PdIrGeSi (Pm)

This crystal was built from PdNiGeSi (Pm; itself made from NiGe by substitution) by replacing Ni by Ir.

The geometry is from PBEsol (GPAW, 650 eV cutoff) under symmetry constraints. Values from the machine-learned potential SevenNet-0 follow a separate relaxation.

Computing times, on virtual CPUs of a shared server
Method | k-points | One run
PBEsol (GPAW) | 7×11×7 | 4.3 min on 8 CPUs
r2SCAN (VASP) | 7×11×7 | not given
SevenNet-0 | n/a | under 1 s on 1 CPU
One run is the wall time to compute the 8-atom cell from scratch, at fixed geometry with those k-points, plus any analysis of its bands, orbitals and charges, which differs between methods.

The density of states is a broadened average over interpolated bands, and can be 20% or more from the value at the Fermi level itself.

Formation energy (eV/atom): PBEsol gives −0.575, SevenNet-0 gives −0.554
Volume per atom (Å³): PBEsol gives 14.99, SevenNet-0 gives 15.72
Bulk modulus (GPa): SevenNet-0 gives 140
Density of states at E_F (states/eV per atom): PBEsol gives 0.20

It has no band gap in PBEsol, and the states at the Fermi level are mainly Ir d and Pd d.

At 0 K, SevenNet-0 finds a vibration that is very soft or unstable.

The crystal is monoclinic (Pm). Its primitive cell in extended XYZ format, in Å:
8
Lattice="5.5119 0 -0.0051 0 3.5434 0 -0.0048 0 6.1398" pbc="T T T"
Si 1.735 1.772 5.702
Si 1.033 0 2.5
Ir 2.701 1.772 1.854
Ir 0.009 1.772 1.227
Ge 3.769 0 0.512
Ge 4.509 1.772 3.528
Pd 2.715 0 4.259
Pd 0.045 0 4.962